Relaxed structures: CrIrCo2

Films of CrIrCo2 were cut with (001), (010) or (110) faces. Each has the bulk's composition, and bare surfaces. Indices refer to the conventional cell of the ordered crystal (Cmcm). On the hexagonal axes of the simpler crystal in which Cr and Co aren't told apart, (001) is of the type {0001}, (010) is of the type {10-10} and (110) is of the type {10-10}. The in-plane lattice was held at the bulk's, and all atoms relaxed.

The (001) surface of CrIrCo2 (Cmcm), 8.0 Å film, spin-polarized, relaxed in r2SCAN (doubtful):
16
Lattice="5.2002 -0.0341 0 -2.6033 4.5018 0 0 0 19.0243" pbc="T T F"
Cr 3.827 0.764 6.22
Ir -0.082 3.036 6.425
Co 1.203 0.777 6.454
Co 2.517 3.038 6.454
Co 0.038 1.452 8.469
Ir 2.631 1.459 8.458
Cr -1.275 3.73 8.477
Co 1.354 3.716 8.469
Cr 3.872 0.738 10.547
Co 1.243 0.751 10.556
Ir -0.034 3.009 10.567
Co 2.559 3.016 10.556
Co 0.08 1.429 12.571
Ir 2.679 1.432 12.6
Co 1.394 3.691 12.571
Cr -1.23 3.704 12.804

The (010) surface of CrIrCo2 (Cmcm), 8.8 Å film, spin-polarized, relaxed in PBEsol (doubtful):
16
Lattice="4.0163 0 0 0 5.1003 0 0 0 20.2928" pbc="T T F"
Ir 1.004 0 6.551
Cr 1.004 2.55 6.602
Co 3.012 1.298 7.249
Co 3.012 3.803 7.249
Co 1.004 1.309 8.674
Co 1.004 3.791 8.674
Cr 3.012 2.55 9.321
Ir 3.012 0 9.433
Ir 1.004 2.55 10.86
Cr 1.004 0 10.971
Co 3.012 1.241 11.618
Co 3.012 3.859 11.618
Co 1.004 1.253 13.043
Co 1.004 3.848 13.043
Cr 3.012 0 13.691
Ir 3.012 2.55 13.741

The (110) surface of CrIrCo2 (Cmcm), 8.8 Å film, spin-polarized, relaxed in PBEsol (doubtful):
16
Lattice="4.0163 0 0 0 5.075 0 0 0 20.3595" pbc="T T F"
Ir 3.012 0.002 6.563
Co 3.012 2.546 6.61
Co 1.004 1.386 7.229
Cr 1.004 3.791 7.269
Cr 3.012 1.326 8.636
Co 3.012 3.77 8.714
Ir 1.004 0.024 9.439
Co 1.004 2.571 9.389
Ir 3.012 2.59 10.92
Co 3.012 0.044 10.971
Co 1.004 3.92 11.646
Cr 1.004 1.289 11.723
Co 3.012 1.228 13.131
Cr 3.012 3.899 13.09
Co 1.004 0.069 13.75
Ir 1.004 2.613 13.796

The (110) surface of CrIrCo2 (Cmcm), 8.8 Å film, spin-polarized, relaxed in r2SCAN (doubtful):
16
Lattice="4.1688 0 0 0 5.2002 0 0 0 20.3595" pbc="T T F"
Ir 3.127 0.175 6.424
Co 3.127 2.757 6.564
Cr 1.042 4.321 7.064
Co 1.042 1.777 7.207
Cr 3.127 1.265 8.633
Co 3.127 3.844 8.627
Co 1.042 2.684 9.42
Ir 1.042 0.04 9.452
Ir 3.127 2.639 10.908
Co 3.127 5.195 10.94
Cr 1.042 1.414 11.726
Co 1.042 4.036 11.732
Co 3.127 0.902 13.152
Cr 3.127 3.559 13.296
Co 1.042 5.122 13.796
Ir 1.042 2.505 13.935
